Relaxed structures: TiMoAlC

Films of TiMoAlC with (11-20) faces were cut to different thicknesses. Each has the bulk's composition, and bare surfaces. The in-plane lattice was held at the bulk's, and all atoms relaxed.

The (11-20) surface of TiMoAlC (P-3m1), 4.5 Å film, relaxed in PBEsol:
24
Lattice="13.4466 0 0 0 5.232 0 0 0 16.0207" pbc="T T F"
C 0 2.616 6.358
C 6.723 2.616 6.54
Al 10.184 0.74 6.64
Ti 5.578 0.976 6.6
Ti 7.869 4.256 6.6
Al 3.262 4.492 6.64
Mo 1.16 1.021 6.672
Mo 12.287 4.211 6.672
C 0 0 8.01
C 6.723 0 8.01
Ti 7.878 1.73 8.01
Mo 12.303 1.772 8.01
Al 3.323 1.854 8.01
Al 10.123 3.378 8.01
Mo 1.144 3.46 8.01
Ti 5.569 3.502 8.01
Mo 1.16 1.021 9.349
Mo 12.287 4.211 9.349
Al 10.184 0.74 9.381
Ti 5.578 0.976 9.42
Ti 7.869 4.256 9.42
Al 3.262 4.492 9.381
C 6.723 2.616 9.481
C 0 2.616 9.663

The (11-20) surface of TiMoAlC (P-3m1), 6.0 Å film, relaxed in PBEsol:
32
Lattice="13.4466 0 0 0 5.232 0 0 0 17.5311" pbc="T T F"
C 0 2.616 6.38
C 6.723 2.616 6.532
Mo 1.137 1.001 6.627
Ti 5.571 1.003 6.565
Ti 7.876 4.229 6.565
Mo 12.309 4.231 6.627
Al 10.166 0.716 6.778
Al 3.28 4.516 6.778
C 6.723 0 7.925
Al 3.303 1.827 7.938
Al 10.144 3.405 7.938
C 0 0 7.957
Ti 7.862 1.747 8.028
Mo 12.291 1.777 8.019
Mo 1.155 3.455 8.019
Ti 5.585 3.485 8.028
Mo 1.155 0.839 9.512
Ti 5.585 0.869 9.503
Ti 7.862 4.363 9.503
Mo 12.291 4.393 9.512
Al 10.144 0.789 9.593
C 0 2.616 9.575
C 6.723 2.616 9.606
Al 3.303 4.443 9.593
Al 3.28 1.9 10.753
Al 10.166 3.332 10.753
Mo 12.309 1.615 10.904
Mo 1.137 3.618 10.904
C 6.723 0 10.999
Ti 7.876 1.613 10.966
Ti 5.571 3.619 10.966
C 0 0 11.151

The (11-20) surface of TiMoAlC (P-3m1), 7.6 Å film, relaxed in PBEsol:
40
Lattice="13.4466 0 0 0 5.232 0 0 0 19.0415" pbc="T T F"
C 0 2.616 6.406
C 6.723 2.616 6.524
Ti 5.548 1.002 6.574
Ti 7.898 4.23 6.574
Al 10.162 0.728 6.749
Mo 1.185 1.022 6.687
Mo 12.262 4.21 6.687
Al 3.285 4.504 6.749
C 6.723 0 7.922
C 0 0 7.971
Ti 7.857 1.735 7.99
Al 3.323 1.831 8.021
Mo 12.293 1.765 8.027
Al 10.123 3.401 8.021
Mo 1.154 3.467 8.027
Ti 5.589 3.497 7.99
Mo 1.198 0.858 9.521
Ti 5.588 0.865 9.521
Al 10.125 0.872 9.521
C 0 2.616 9.521
C 6.723 2.616 9.521
Al 3.322 4.36 9.521
Ti 7.858 4.367 9.521
Mo 12.249 4.374 9.521
Al 3.323 1.831 11.021
Mo 12.293 1.765 11.015
Al 10.123 3.401 11.021
Mo 1.154 3.467 11.015
C 0 0 11.071
C 6.723 0 11.119
Ti 7.857 1.735 11.052
Ti 5.589 3.497 11.052
Al 10.162 0.728 12.293
Al 3.285 4.504 12.293
Mo 1.185 1.022 12.354
Mo 12.262 4.21 12.354
Ti 5.548 1.002 12.467
C 6.723 2.616 12.518
Ti 7.898 4.23 12.467
C 0 2.616 12.635
